Relaxed structures: BeTe

In BeTe, one Be atom in 16 was replaced by Fe, Co or Pt. All runs used one cell of 32 atoms, in which the atoms and the lattice relaxed.

BeTe (F-43m), relaxed in r2SCAN+rVV10:
{"group": "F-43m", "cell": {"a": 5.637}, "sites": [["Be", "4a", 0, 0, 0], ["Te", "4d", 0.25, 0.25, 0.75]]}

Fe substituting for Be in BeTe (F-43m), 1 in 16, spin-polarized, relaxed in r2SCAN:
{"group": "I-43m", "cell": {"a": 11.375}, "sites": [["Be", "6b", 0, 0, 0.5], ["Be", "24g", 0.0005, 0.2522, 0.7478], ["Fe", "2a", 0, 0, 0], ["Te", "8c", 0.1318, 0.1318, 0.8682], ["Te", "24g", 0.1238, 0.1238, 0.3747]]}

Fe substituting for Be in BeTe (F-43m), 1 in 16, spin-polarized, relaxed in PBEsol:
{"group": "I-43m", "cell": {"a": 11.257}, "sites": [["Be", "6b", 0, 0, 0.5], ["Be", "24g", 0.0002, 0.252, 0.748], ["Fe", "2a", 0, 0, 0], ["Te", "8c", 0.1308, 0.1308, 0.8692], ["Te", "24g", 0.1239, 0.1239, 0.3747]]}

Fe substituting for Be in BeTe (F-43m), 1 in 16, spin-polarized, relaxed in r2SCAN+rVV10:
{"group": "I-43m", "cell": {"a": 11.332}, "sites": [["Be", "6b", 0, 0, 0.5], ["Be", "24g", 0.0004, 0.2522, 0.7478], ["Fe", "2a", 0, 0, 0], ["Te", "8c", 0.1317, 0.1317, 0.8683], ["Te", "24g", 0.1238, 0.1238, 0.3747]]}

Co substituting for Be in BeTe (F-43m), 1 in 16, spin-polarized, relaxed in r2SCAN:
{"group": "I-43m", "cell": {"a": 11.357}, "sites": [["Be", "6b", 0, 0, 0.5], ["Be", "24g", 0.0003, 0.2516, 0.7484], ["Co", "2a", 0, 0, 0], ["Te", "8c", 0.1301, 0.1301, 0.8699], ["Te", "24g", 0.1241, 0.1241, 0.3748]]}

Co substituting for Be in BeTe (F-43m), 1 in 16, spin-polarized, relaxed in PBEsol:
{"group": "I-43m", "cell": {"a": 11.237}, "sites": [["Be", "6b", 0, 0, 0.5], ["Be", "24g", 0.0002, 0.2513, 0.7487], ["Co", "2a", 0, 0, 0], ["Te", "8c", 0.1287, 0.1287, 0.8713], ["Te", "24g", 0.1243, 0.1243, 0.3747]]}

Co substituting for Be in BeTe (F-43m), 1 in 16, spin-polarized, relaxed in r2SCAN+rVV10:
{"group": "I-43m", "cell": {"a": 11.314}, "sites": [["Be", "6b", 0, 0, 0.5], ["Be", "24g", 0.0003, 0.2516, 0.7484], ["Co", "2a", 0, 0, 0], ["Te", "8c", 0.1301, 0.1301, 0.8699], ["Te", "24g", 0.1241, 0.1241, 0.3747]]}

Pt substituting for Be in BeTe (F-43m), 1 in 16, spin-polarized, relaxed in r2SCAN:
{"group": "I-43m", "cell": {"a": 11.364}, "sites": [["Be", "6b", 0, 0, 0.5], ["Be", "24g", 0.0004, 0.2519, 0.7481], ["Pt", "2a", 0, 0, 0], ["Te", "8c", 0.1327, 0.1327, 0.8673], ["Te", "24g", 0.1237, 0.1237, 0.3744]]}

Pt substituting for Be in BeTe (F-43m), 1 in 16, spin-polarized, relaxed in PBEsol (doubtful):
{"group": "I-43m", "cell": {"a": 11.25}, "sites": [["Be", "6b", 0, 0, 0.5], ["Be", "24g", 0.0005, 0.2519, 0.7481], ["Pt", "2a", 0, 0, 0], ["Te", "8c", 0.1326, 0.1326, 0.8674], ["Te", "24g", 0.1235, 0.1235, 0.3742]]}

Pt substituting for Be in BeTe (F-43m), 1 in 16, spin-polarized, relaxed in r2SCAN+rVV10:
{"group": "I-43m", "cell": {"a": 11.32}, "sites": [["Be", "6b", 0, 0, 0.5], ["Be", "24g", 0.0004, 0.2519, 0.7481], ["Pt", "2a", 0, 0, 0], ["Te", "8c", 0.1327, 0.1327, 0.8673], ["Te", "24g", 0.1236, 0.1236, 0.3743]]}
